Relaxed structures: TaWMo2Se8

Biaxial strain was applied to TaWMo2Se8 in the (010) plane. Positive strain is tensile. Indices refer to the conventional cell of the ordered crystal (Pmm2). The atoms and the rest of the lattice relaxed, so that the only stress is the imposed one.

TaWMo2Se8 (Pmm2), -2.4% biaxial strain in the (010) plane, relaxed in PBE+D3(BJ) (VASP):
{"group": "Pmm2", "cell": {"a": 3.238, "b": 12.757, "c": 5.615}, "sites": [["Mo", "1a", 0, 0, 0.6664], ["Mo", "1b", 0, 0.5, 0.3324], ["Se", "2g", 0, 0.1357, 0.3364], ["Se", "2g", 0, 0.3672, 0.6659], ["Se", "2h", 0.5, 0.1338, 0.83], ["Se", "2h", 0.5, 0.367, 0.1672], ["Ta", "1c", 0.5, 0, 0.1678], ["W", "1d", 0.5, 0.5, 0.8344]]}

TaWMo2Se8 (Pmm2), -1.2% biaxial strain in the (010) plane, relaxed in PBE+D3(BJ) (VASP):
{"group": "Pmm2", "cell": {"a": 3.278, "b": 12.689, "c": 5.684}, "sites": [["Mo", "1a", 0, 0, 0.6667], ["Mo", "1b", 0, 0.5, 0.3324], ["Se", "2g", 0, 0.1349, 0.3366], ["Se", "2g", 0, 0.3677, 0.6661], ["Se", "2h", 0.5, 0.1334, 0.8298], ["Se", "2h", 0.5, 0.3675, 0.1671], ["Ta", "1c", 0.5, 0, 0.1671], ["W", "1d", 0.5, 0.5, 0.8345]]}

TaWMo2Se8 (Pmm2), +1.2% biaxial strain in the (010) plane, relaxed in PBE+D3(BJ) (VASP):
{"group": "Pmm2", "cell": {"a": 3.357, "b": 12.575, "c": 5.822}, "sites": [["Mo", "1a", 0, 0, 0.6661], ["Mo", "1b", 0, 0.5, 0.3323], ["Se", "2g", 0, 0.1339, 0.3368], ["Se", "2g", 0, 0.3688, 0.6665], ["Se", "2h", 0.5, 0.1321, 0.8298], ["Se", "2h", 0.5, 0.3687, 0.1666], ["Ta", "1c", 0.5, 0, 0.1678], ["W", "1d", 0.5, 0.5, 0.8344]]}

TaWMo2Se8 (Pmm2), +2.4% biaxial strain in the (010) plane, relaxed in PBE+D3(BJ) (VASP):
{"group": "Pmm2", "cell": {"a": 3.397, "b": 12.519, "c": 5.891}, "sites": [["Mo", "1a", 0, 0, 0.6657], ["Mo", "1b", 0, 0.5, 0.3323], ["Se", "2g", 0, 0.1334, 0.3368], ["Se", "2g", 0, 0.3693, 0.6668], ["Se", "2h", 0.5, 0.1314, 0.8297], ["Se", "2h", 0.5, 0.3692, 0.1665], ["Ta", "1c", 0.5, 0, 0.168], ["W", "1d", 0.5, 0.5, 0.8345]]}

TaWMo2Se8 (Pmm2), +2.4% biaxial strain in the (010) plane, other dimensions held, relaxed in PBE+D3(BJ) (VASP):
{"group": "Pmm2", "cell": {"a": 3.397, "b": 12.629, "c": 5.891}, "sites": [["Mo", "1a", 0, 0, 0.6657], ["Mo", "1b", 0, 0.5, 0.3323], ["Se", "2g", 0, 0.1324, 0.3368], ["Se", "2g", 0, 0.3703, 0.6668], ["Se", "2h", 0.5, 0.1304, 0.8297], ["Se", "2h", 0.5, 0.3702, 0.1665], ["Ta", "1c", 0.5, 0, 0.1681], ["W", "1d", 0.5, 0.5, 0.8345]]}
